Relaxed structures: HfO2

Films of HfO2 with (101) faces were cut to different thicknesses. Each has the bulk's composition, and bare surfaces. The in-plane lattice was held at the bulk's, and all atoms relaxed.

The (101) surface of HfO2 (P42/nmc), 5.8 Å film, relaxed in HSE06:
12
Lattice="6.2987 0 0 0 3.5764 0 0 0 17.6593" pbc="T T F"
O 1.01 1.788 6.594
O 4.401 0 6.702
Hf 5.347 1.788 7.354
Hf 2.094 0 7.482
O 3.083 1.788 8.072
O 0.183 0 8.25
O 5.184 1.788 9.409
O 2.284 0 9.588
Hf 3.273 1.788 10.178
Hf 0.02 0 10.305
O 0.966 1.788 10.957
O 4.357 0 11.066

The (101) surface of HfO2 (P42/nmc), 5.8 Å film, relaxed in PBEsol:
12
Lattice="6.2779 0 0 0 3.5671 0 0 0 17.6593" pbc="T T F"
O 1.01 1.784 6.599
O 4.382 0 6.706
Hf 5.327 1.784 7.358
Hf 2.086 0 7.486
O 3.08 1.784 8.074
O 0.176 0 8.249
O 5.173 1.784 9.41
O 2.269 0 9.585
Hf 3.263 1.784 10.173
Hf 0.022 0 10.301
O 0.967 1.784 10.953
O 4.339 0 11.06

The (101) surface of HfO2 (P42/nmc), 5.8 Å film, relaxed in r2SCAN:
12
Lattice="6.3133 0 0 0 3.5768 0 0 0 17.6593" pbc="T T F"
O 0.996 1.788 6.581
O 4.433 0 6.703
Hf 5.364 1.788 7.34
Hf 2.086 0 7.49
O 3.07 1.788 8.059
O 0.198 0 8.267
O 5.181 1.788 9.393
O 2.309 0 9.6
Hf 3.293 1.788 10.169
Hf 0.015 0 10.319
O 0.946 1.788 10.957
O 4.383 0 11.079

The (101) surface of HfO2 (P42/nmc), 5.8 Å film, relaxed in r2SCAN+D3(BJ)-ATM:
12
Lattice="6.2981 0 0 0 3.5717 0 0 0 17.6593" pbc="T T F"
O 1.001 1.786 6.583
O 4.409 0 6.701
Hf 5.348 1.786 7.347
Hf 2.088 0 7.484
O 3.072 1.786 8.065
O 0.19 0 8.259
O 5.176 1.786 9.401
O 2.294 0 9.594
Hf 3.278 1.786 10.175
Hf 0.018 0 10.313
O 0.957 1.786 10.958
O 4.366 0 11.077

The (101) surface of HfO2 (P42/nmc), 8.8 Å film, relaxed in HSE06:
18
Lattice="6.2987 0 0 0 3.5764 0 0 0 20.5799" pbc="T T F"
O 0.976 1.788 6.55
O 4.447 0 6.721
Hf 5.373 1.788 7.354
Hf 2.112 0 7.467
O 3.045 1.788 8.023
O 0.245 0 8.276
O 5.178 1.788 9.439
O 2.358 0 9.649
Hf 3.276 1.788 10.232
Hf 0.05 0 10.348
O 0.968 1.788 10.931
O 4.447 0 11.141
O 3.081 1.788 12.304
O 0.281 0 12.557
Hf 1.214 1.788 13.113
Hf 4.251 0 13.226
O 5.177 1.788 13.859
O 2.35 0 14.03

The (101) surface of HfO2 (P42/nmc), 8.8 Å film, relaxed in PBEsol:
18
Lattice="6.2779 0 0 0 3.5671 0 0 0 20.5799" pbc="T T F"
O 0.975 1.784 6.558
O 4.432 0 6.726
Hf 5.354 1.784 7.36
Hf 2.104 0 7.475
O 3.043 1.784 8.026
O 0.239 0 8.281
O 5.166 1.784 9.443
O 2.345 0 9.648
Hf 3.266 1.784 10.231
Hf 0.049 0 10.349
O 0.97 1.784 10.932
O 4.427 0 11.136
O 3.076 1.784 12.299
O 0.272 0 12.554
Hf 1.211 1.784 13.105
Hf 4.239 0 13.219
O 5.161 1.784 13.854
O 2.34 0 14.022

The (101) surface of HfO2 (P42/nmc), 8.8 Å film, relaxed in r2SCAN:
18
Lattice="6.3133 0 0 0 3.5768 0 0 0 20.5799" pbc="T T F"
O 0.961 1.788 6.538
O 4.469 0 6.721
Hf 5.385 1.788 7.344
Hf 2.105 0 7.469
O 3.034 1.788 8.01
O 0.255 0 8.288
O 5.177 1.788 9.427
O 2.378 0 9.656
Hf 3.288 1.788 10.225
Hf 0.046 0 10.354
O 0.956 1.788 10.924
O 4.47 0 11.153
O 3.079 1.788 12.292
O 0.3 0 12.57
Hf 1.229 1.788 13.111
Hf 4.262 0 13.236
O 5.178 1.788 13.858
O 2.373 0 14.042

The (101) surface of HfO2 (P42/nmc), 8.8 Å film, relaxed in r2SCAN+D3(BJ)-ATM:
18
Lattice="6.2981 0 0 0 3.5717 0 0 0 20.5799" pbc="T T F"
O 0.965 1.786 6.54
O 4.449 0 6.721
Hf 5.371 1.786 7.349
Hf 2.106 0 7.467
O 3.033 1.786 8.017
O 0.249 0 8.282
O 5.169 1.786 9.432
O 2.365 0 9.655
Hf 3.277 1.786 10.23
Hf 0.049 0 10.35
O 0.961 1.786 10.925
O 4.455 0 11.148
O 3.076 1.786 12.297
O 0.293 0 12.563
Hf 1.22 1.786 13.113
Hf 4.253 0 13.231
O 5.175 1.786 13.859
O 2.361 0 14.04

The (101) surface of HfO2 (P42/nmc), 11.7 Å film, relaxed in HSE06:
24
Lattice="6.2987 0 0 0 3.5764 0 0 0 23.5005" pbc="T T F"
O 0.978 1.788 6.543
O 4.445 0 6.723
Hf 5.381 1.788 7.35
Hf 2.13 0 7.464
O 3.039 1.788 8.027
O 0.258 0 8.271
O 5.172 1.788 9.423
O 2.386 0 9.656
Hf 3.283 1.788 10.247
Hf 0.075 0 10.324
O 0.976 1.788 10.89
O 4.486 0 11.149
O 3.098 1.788 12.351
O 0.309 0 12.611
Hf 1.21 1.788 13.176
Hf 4.301 0 13.253
O 5.198 1.788 13.845
O 2.412 0 14.078
O 1.027 1.788 15.229
O 4.545 0 15.473
Hf 5.454 1.788 16.037
Hf 2.203 0 16.151
O 3.139 1.788 16.777
O 0.307 0 16.957

The (101) surface of HfO2 (P42/nmc), 11.7 Å film, relaxed in r2SCAN:
24
Lattice="6.3133 0 0 0 3.5768 0 0 0 23.5005" pbc="T T F"
O 0.959 1.788 6.529
O 4.46 0 6.724
Hf 5.388 1.788 7.339
Hf 2.121 0 7.463
O 3.023 1.788 8.015
O 0.264 0 8.28
O 5.166 1.788 9.41
O 2.402 0 9.662
Hf 3.291 1.788 10.242
Hf 0.07 0 10.328
O 0.962 1.788 10.88
O 4.508 0 11.16
O 3.093 1.788 12.34
O 0.326 0 12.62
Hf 1.218 1.788 13.173
Hf 4.311 0 13.258
O 5.2 1.788 13.838
O 2.435 0 14.09
O 1.024 1.788 15.221
O 4.578 0 15.485
Hf 5.481 1.788 16.037
Hf 2.214 0 16.161
O 3.142 1.788 16.777
O 0.329 0 16.971

The (101) surface of HfO2 (P42/nmc), 11.7 Å film, relaxed in r2SCAN+D3(BJ)-ATM:
24
Lattice="6.2981 0 0 0 3.5717 0 0 0 23.5005" pbc="T T F"
O 0.964 1.786 6.533
O 4.442 0 6.724
Hf 5.375 1.786 7.346
Hf 2.122 0 7.463
O 3.024 1.786 8.023
O 0.26 0 8.277
O 5.16 1.786 9.416
O 2.39 0 9.663
Hf 3.282 1.786 10.247
Hf 0.073 0 10.326
O 0.966 1.786 10.884
O 4.493 0 11.156
O 3.09 1.786 12.344
O 0.319 0 12.616
Hf 1.212 1.786 13.174
Hf 4.301 0 13.253
O 5.193 1.786 13.837
O 2.423 0 14.084
O 1.026 1.786 15.223
O 4.559 0 15.478
Hf 5.461 1.786 16.037
Hf 2.208 0 16.155
O 3.141 1.786 16.776
O 0.321 0 16.967

The (101) surface of HfO2 (P42/nmc), 14.6 Å film, relaxed in HSE06:
30
Lattice="6.2987 0 0 0 3.5764 0 0 0 26.4211" pbc="T T F"
O 0.975 1.788 6.533
O 4.443 0 6.719
Hf 5.38 1.788 7.344
Hf 2.131 0 7.453
O 3.034 1.788 8.019
O 0.261 0 8.266
O 5.169 1.788 9.413
O 2.388 0 9.653
Hf 3.283 1.788 10.243
Hf 0.088 0 10.316
O 0.971 1.788 10.886
O 4.5 0 11.146
O 3.087 1.788 12.334
O 0.339 0 12.619
Hf 4.326 0 13.227
Hf 1.218 1.788 13.194
O 5.204 1.788 13.802
O 2.456 0 14.087
O 1.044 1.788 15.275
O 4.573 0 15.535
Hf 5.455 1.788 16.105
Hf 2.26 0 16.178
O 3.155 1.788 16.768
O 0.374 0 17.008
O 5.282 1.788 18.155
O 2.509 0 18.402
Hf 3.413 1.788 18.968
Hf 0.164 0 19.077
O 1.1 1.788 19.702
O 4.569 0 19.888

The (101) surface of HfO2 (P42/nmc), 14.6 Å film, relaxed in PBEsol:
30
Lattice="6.2779 0 0 0 3.5671 0 0 0 26.4211" pbc="T T F"
O 0.975 1.784 6.548
O 4.427 0 6.73
Hf 5.36 1.784 7.358
Hf 2.125 0 7.468
O 3.033 1.784 8.03
O 0.256 0 8.276
O 5.157 1.784 9.425
O 2.378 0 9.658
Hf 3.274 1.784 10.25
Hf 0.089 0 10.323
O 0.974 1.784 10.892
O 4.481 0 11.149
O 3.081 1.784 12.338
O 0.334 0 12.619
Hf 4.311 0 13.227
Hf 1.214 1.784 13.194
O 5.191 1.784 13.802
O 2.444 0 14.084
O 1.044 1.784 15.272
O 4.551 0 15.529
Hf 5.436 1.784 16.098
Hf 2.251 0 16.171
O 3.147 1.784 16.763
O 0.368 0 16.996
O 5.269 1.784 18.145
O 2.492 0 18.392
Hf 3.4 1.784 18.953
Hf 0.165 0 19.063
O 1.097 1.784 19.691
O 4.55 0 19.873

The (101) surface of HfO2 (P42/nmc), 14.6 Å film, relaxed in r2SCAN:
30
Lattice="6.3133 0 0 0 3.5768 0 0 0 26.4211" pbc="T T F"
O 0.952 1.788 6.518
O 4.453 0 6.717
Hf 5.382 1.788 7.332
Hf 2.117 0 7.452
O 3.014 1.788 8.006
O 0.262 0 8.272
O 5.16 1.788 9.4
O 2.399 0 9.658
Hf 3.287 1.788 10.237
Hf 0.079 0 10.318
O 0.953 1.788 10.876
O 4.517 0 11.154
O 3.079 1.788 12.322
O 0.352 0 12.627
Hf 4.334 0 13.229
Hf 1.222 1.788 13.192
O 5.204 1.788 13.794
O 2.477 0 14.099
O 1.039 1.788 15.267
O 4.603 0 15.545
Hf 5.477 1.788 16.103
Hf 2.27 0 16.184
O 3.157 1.788 16.763
O 0.396 0 17.021
O 5.294 1.788 18.149
O 2.542 0 18.415
Hf 3.439 1.788 18.97
Hf 0.174 0 19.089
O 1.103 1.788 19.704
O 4.604 0 19.903

The (101) surface of HfO2 (P42/nmc), 14.6 Å film, relaxed in r2SCAN+D3(BJ)-ATM:
30
Lattice="6.2981 0 0 0 3.5717 0 0 0 26.4211" pbc="T T F"
O 0.958 1.786 6.524
O 4.437 0 6.72
Hf 5.371 1.786 7.341
Hf 2.12 0 7.454
O 3.016 1.786 8.016
O 0.259 0 8.272
O 5.155 1.786 9.408
O 2.389 0 9.661
Hf 3.279 1.786 10.244
Hf 0.083 0 10.318
O 0.958 1.786 10.882
O 4.503 0 11.153
O 3.077 1.786 12.328
O 0.346 0 12.625
Hf 4.325 0 13.227
Hf 1.218 1.786 13.194
O 5.197 1.786 13.796
O 2.465 0 14.093
O 1.04 1.786 15.268
O 4.585 0 15.539
Hf 5.46 1.786 16.103
Hf 2.264 0 16.177
O 3.154 1.786 16.76
O 0.388 0 17.013
O 5.283 1.786 18.15
O 2.527 0 18.406
Hf 3.423 1.786 18.967
Hf 0.172 0 19.08
O 1.106 1.786 19.701
O 4.585 0 19.897
